Orthorhombic Sn2NF from first principles

Sn2NF was derived from Sn2PF (Pmn21; itself made from SnS by substitution) by replacing P by N.

Method
We optimised the atoms and lattice with plane-wave rev-vdW-DF2 in VASP, keeping the symmetry.

Computing times, on virtual CPUs of a shared server
Method | k-points | One run
rev-vdW-DF2 (VASP) | 7×3×5 | 3 min on 1 CPU
One run is the wall time to compute the 8-atom cell from scratch, at fixed geometry with those k-points, plus any analysis of its bands, orbitals and charges, which differs between methods.

A machine-learned potential finds that this structure, once disturbed, distorts and gains at least 7 meV per atom.

Structure
The crystal is orthorhombic (Pmn21). Its primitive cell in JSON:
{"lattice_angstrom": [[3.4791, 0.0, 0.0], [0.0, 9.2796, 0.0], [0.0, 0.0, 4.6739]], "species": ["F", "F", "N", "N", "Sn", "Sn", "Sn", "Sn"], "fractional": [[0.5, 0.1253, 0.9829], [0.0, 0.8747, 0.4829], [0.0, 0.3968, 0.0177], [0.5, 0.6032, 0.5177], [0.0, 0.194, 0.2778], [0.5, 0.3858, 0.7215], [0.5, 0.806, 0.7778], [0.0, 0.6142, 0.2215]]}

Properties
Property | rev-vdW-DF2
Formation energy (eV/atom) | −0.778
Volume per atom (Å³) | 18.86